Relaxed structures: CoNi3

In CoNi3, a fraction x of the Ni atoms was replaced by Pd. Every composition used one cell of 8 atoms with 6 of these sites, and the atoms and the lattice relaxed.

CoPd3 (C2/m), spin-polarized, relaxed in PBEsol (VASP):
{"group": "C2/m", "cell": {"a": 4.674, "b": 2.697, "c": 8.823, "beta": 100.19}, "sites": [["Co", "2a", 0, 0, 0], ["Pd", "2d", 0, 0.5, 0.5], ["Pd", "4i", 0.2452, 0.5, 0.235]]}
